Relaxed structures: IrSn

One point defect at a time was put into IrSn: Ir vacancy; Sn-on-Ir antisite. The perfect cell has 36 atoms. Its lattice was held, and the atoms relaxed.

IrSn (P-3m1), relaxed in PBE (VASP):
{"group": "P-3m1", "cell": {"a": 4.035, "c": 5.656}, "sites": [["Ir", "1a", 0, 0, 0], ["Ir", "1b", 0, 0, 0.5], ["Sn", "2d", "1/3", "2/3", 0.2501]]}

A neutral Ir vacancy in IrSn (P-3m1), 36-atom cell, relaxed in PBE (VASP):
{"group": "R-3m", "cell": {"a": 12.106, "c": 16.968}, "sites": [["Ir", "3a", 0, 0, 0], ["Ir", "6c", 0, 0, 0.1662], ["Ir", "6c", 0, 0, 0.3331], ["Ir", "18f", 0, 0.3331, 0], ["Ir", "18g", 0, 0.3285, 0.5], ["Sn", "18h", 0.1083, 0.2167, 0.5846], ["Sn", "18h", 0.1097, 0.5549, 0.5826], ["Sn", "18h", 0.1102, 0.5551, 0.9161]]}

A neutral Sn-on-Ir antisite in IrSn (P-3m1), 36-atom cell, relaxed in PBE (VASP):
{"group": "R-3m", "cell": {"a": 12.106, "c": 16.968}, "sites": [["Ir", "3a", 0, 0, 0], ["Ir", "6c", 0, 0, 0.1706], ["Ir", "6c", 0, 0, 0.3432], ["Ir", "18f", 0, 0.333, 0], ["Ir", "18g", 0, 0.3357, 0.5], ["Sn", "3b", 0, 0, 0.5], ["Sn", "18h", 0.0919, 0.546, 0.2527], ["Sn", "18h", 0.1101, 0.2201, 0.9161], ["Sn", "18h", 0.1106, 0.2211, 0.2521]]}
